Relaxed structures: BaHOBr

In BaHOBr, every Br atom was replaced by Cl or I. Each began in the structure of BaHOBr, and the atoms and the lattice relaxed within its symmetry.

BaHOBr (P63mc), relaxed in r2SCAN (our DFT code):
{"group": "P6_3mc", "cell": {"a": 4.478, "c": 10.965}, "sites": [["Ba", "2b", "1/3", "2/3", 0.0024], ["Br", "2b", "1/3", "2/3", 0.307], ["H", "2a", 0, 0, 0.1503], ["O", "2a", 0, 0, 0.0621]]}

BaHOBr (P63mc), relaxed in SG4 (VASP):
{"group": "P6_3mc", "cell": {"a": 4.426, "c": 10.857}, "sites": [["Ba", "2b", "1/3", "2/3", 0.0016], ["Br", "2b", "1/3", "2/3", 0.3064], ["H", "2a", 0, 0, 0.1519], ["O", "2a", 0, 0, 0.0619]]}

BaHOBr (P63mc), relaxed in r2SCAN+D3(BJ) (our DFT code):
{"group": "P6_3mc", "cell": {"a": 4.454, "c": 10.903}, "sites": [["Ba", "2b", "1/3", "2/3", 0.0018], ["Br", "2b", "1/3", "2/3", 0.306], ["H", "2a", 0, 0, 0.1514], ["O", "2a", 0, 0, 0.0627]]}

BaHOBr (P63mc), relaxed in optB88-vdW (SIESTA):
{"group": "P6_3mc", "cell": {"a": 4.465, "c": 10.982}, "sites": [["Ba", "2b", "1/3", "2/3", 0.001], ["Br", "2b", "1/3", "2/3", 0.3054], ["H", "2a", 0, 0, 0.1529], ["O", "2a", 0, 0, 0.0625]]}

BaHOCl (P63mc), relaxed in r2SCAN (our DFT code):
{"group": "P6_3mc", "cell": {"a": 4.45, "c": 10.284}, "sites": [["Ba", "2b", "1/3", "2/3", 0.9962], ["Cl", "2b", "1/3", "2/3", 0.3072], ["H", "2a", 0, 0, 0.1562], ["O", "2a", 0, 0, 0.0622]]}

BaHOCl (P63mc), relaxed in SG4 (VASP):
{"group": "P6_3mc", "cell": {"a": 4.404, "c": 10.189}, "sites": [["Ba", "2b", "1/3", "2/3", 0.9957], ["Cl", "2b", "1/3", "2/3", 0.3069], ["H", "2a", 0, 0, 0.1575], ["O", "2a", 0, 0, 0.0617]]}

BaHOCl (P63mc), relaxed in r2SCAN+D3(BJ) (our DFT code):
{"group": "P6_3mc", "cell": {"a": 4.428, "c": 10.226}, "sites": [["Ba", "2b", "1/3", "2/3", 0.9955], ["Cl", "2b", "1/3", "2/3", 0.3063], ["H", "2a", 0, 0, 0.1572], ["O", "2a", 0, 0, 0.0628]]}

BaHOCl (P63mc), relaxed in optB88-vdW (SIESTA):
{"group": "P6_3mc", "cell": {"a": 4.44, "c": 10.277}, "sites": [["Ba", "2b", "1/3", "2/3", 0.9945], ["Cl", "2b", "1/3", "2/3", 0.3054], ["H", "2a", 0, 0, 0.1592], ["O", "2a", 0, 0, 0.0627]]}

BaHOI (P63mc), relaxed in r2SCAN (our DFT code):
{"group": "P6_3mc", "cell": {"a": 4.534, "c": 11.942}, "sites": [["Ba", "2b", "1/3", "2/3", 0.0101], ["H", "2a", 0, 0, 0.1427], ["I", "2b", "1/3", "2/3", 0.3073], ["O", "2a", 0, 0, 0.0616]]}

BaHOI (P63mc), relaxed in SG4 (VASP):
{"group": "P6_3mc", "cell": {"a": 4.464, "c": 11.801}, "sites": [["Ba", "2b", "1/3", "2/3", 0.0089], ["H", "2a", 0, 0, 0.145], ["I", "2b", "1/3", "2/3", 0.306], ["O", "2a", 0, 0, 0.062]]}

BaHOI (P63mc), relaxed in r2SCAN+D3(BJ) (our DFT code):
{"group": "P6_3mc", "cell": {"a": 4.507, "c": 11.871}, "sites": [["Ba", "2b", "1/3", "2/3", 0.0096], ["H", "2a", 0, 0, 0.1437], ["I", "2b", "1/3", "2/3", 0.3063], ["O", "2a", 0, 0, 0.0622]]}

BaHOI (P63mc), relaxed in optB88-vdW (SIESTA):
{"group": "P6_3mc", "cell": {"a": 4.517, "c": 11.924}, "sites": [["Ba", "2b", "1/3", "2/3", 0.0087], ["H", "2a", 0, 0, 0.1453], ["I", "2b", "1/3", "2/3", 0.3059], ["O", "2a", 0, 0, 0.0619]]}

BaHOCl (P63mc), held on the lattice of BaHOBr, relaxed in r2SCAN (our DFT code):
{"group": "P6_3mc", "cell": {"a": 4.478, "c": 10.964}, "sites": [["Ba", "2b", "1/3", "2/3", 0.997], ["Cl", "2b", "1/3", "2/3", 0.3134], ["H", "2a", 0, 0, 0.1498], ["O", "2a", 0, 0, 0.0616]]}

BaHOCl (P63mc), held on the lattice of BaHOBr, relaxed in PBEsol (our DFT code):
{"group": "P6_3mc", "cell": {"a": 4.417, "c": 10.819}, "sites": [["Ba", "2b", "1/3", "2/3", 0.9961], ["Cl", "2b", "1/3", "2/3", 0.3124], ["H", "2a", 0, 0, 0.1519], ["O", "2a", 0, 0, 0.0614]]}

BaHOCl (P63mc), held on the lattice of BaHOBr, relaxed in SG4 (VASP):
{"group": "P6_3mc", "cell": {"a": 4.426, "c": 10.857}, "sites": [["Ba", "2b", "1/3", "2/3", 0.9959], ["Cl", "2b", "1/3", "2/3", 0.3138], ["H", "2a", 0, 0, 0.151], ["O", "2a", 0, 0, 0.0611]]}

BaHOCl (P63mc), held on the lattice of BaHOBr, relaxed in r2SCAN+D3(BJ) (our DFT code):
{"group": "P6_3mc", "cell": {"a": 4.454, "c": 10.903}, "sites": [["Ba", "2b", "1/3", "2/3", 0.9968], ["Cl", "2b", "1/3", "2/3", 0.3117], ["H", "2a", 0, 0, 0.151], ["O", "2a", 0, 0, 0.0623]]}

BaHOCl (P63mc), held on the lattice of BaHOBr, relaxed in optB88-vdW (SIESTA):
{"group": "P6_3mc", "cell": {"a": 4.465, "c": 10.982}, "sites": [["Ba", "2b", "1/3", "2/3", 0.9959], ["Cl", "2b", "1/3", "2/3", 0.3113], ["H", "2a", 0, 0, 0.1525], ["O", "2a", 0, 0, 0.062]]}
